Relaxed structures: Ba4As2S

In Ba4As2S, a fraction x of the S atoms was replaced by Se. Every composition used one cell of 14 atoms with 2 of these sites, and the atoms and the lattice relaxed.

Ba4As2S (Fd-3m), relaxed in HSE06 (VASP):
{"group": "Fd-3m", "origin": 2, "cell": {"a": 13.502}, "sites": [["As", "16c", 0, 0, 0], ["Ba", "32e", 0.0094, 0.0094, 0.2406], ["S", "8b", 0.125, 0.125, 0.625]]}

Ba4As2S (Fd-3m), relaxed in PBEsol+D3(BJ) (SIESTA):
{"group": "Fd-3m", "origin": 2, "cell": {"a": 13.135}, "sites": [["As", "16c", 0, 0, 0], ["Ba", "32e", 0.0082, 0.0082, 0.2418], ["S", "8b", 0.125, 0.125, 0.625]]}

Ba8As4SeS (F-43m), relaxed in PBEsol (Quantum ESPRESSO):
{"group": "F-43m", "cell": {"a": 13.444}, "sites": [["As", "16e", 0.1244, 0.1244, 0.3756], ["Ba", "16e", 0.1162, 0.1162, 0.6162], ["Ba", "16e", 0.1366, 0.1366, 0.1366], ["S", "4d", 0.25, 0.25, 0.75], ["Se", "4a", 0, 0, 0]]}

Ba8As4SeS (F-43m), relaxed in r2SCAN (VASP):
{"group": "F-43m", "cell": {"a": 13.615}, "sites": [["As", "16e", 0.1245, 0.1245, 0.3755], ["Ba", "16e", 0.1158, 0.1158, 0.6158], ["Ba", "16e", 0.1369, 0.1369, 0.1369], ["S", "4d", 0.25, 0.25, 0.75], ["Se", "4a", 0, 0, 0]]}

Ba8As4SeS (F-43m), relaxed in PBEsol+D3(BJ) (SIESTA):
{"group": "F-43m", "cell": {"a": 13.214}, "sites": [["As", "16e", 0.1242, 0.1242, 0.3758], ["Ba", "16e", 0.117, 0.117, 0.617], ["Ba", "16e", 0.1359, 0.1359, 0.1359], ["S", "4d", 0.25, 0.25, 0.75], ["Se", "4a", 0, 0, 0]]}

Ba4As2Se (Fd-3m), relaxed in PBEsol (Quantum ESPRESSO):
{"group": "Fd-3m", "origin": 2, "cell": {"a": 13.527}, "sites": [["As", "16c", 0, 0, 0], ["Ba", "32e", 0.0114, 0.0114, 0.2386], ["Se", "8b", 0.125, 0.125, 0.625]]}

Ba4As2Se (Fd-3m), relaxed in r2SCAN (VASP):
{"group": "Fd-3m", "origin": 2, "cell": {"a": 13.697}, "sites": [["As", "16c", 0, 0, 0], ["Ba", "32e", 0.0118, 0.0118, 0.2382], ["Se", "8b", 0.125, 0.125, 0.625]]}

Ba4As2Se (Fd-3m), relaxed in PBEsol+D3(BJ) (SIESTA):
{"group": "Fd-3m", "origin": 2, "cell": {"a": 13.292}, "sites": [["As", "16c", 0, 0, 0], ["Ba", "32e", 0.0107, 0.0107, 0.2393], ["Se", "8b", 0.125, 0.125, 0.625]]}
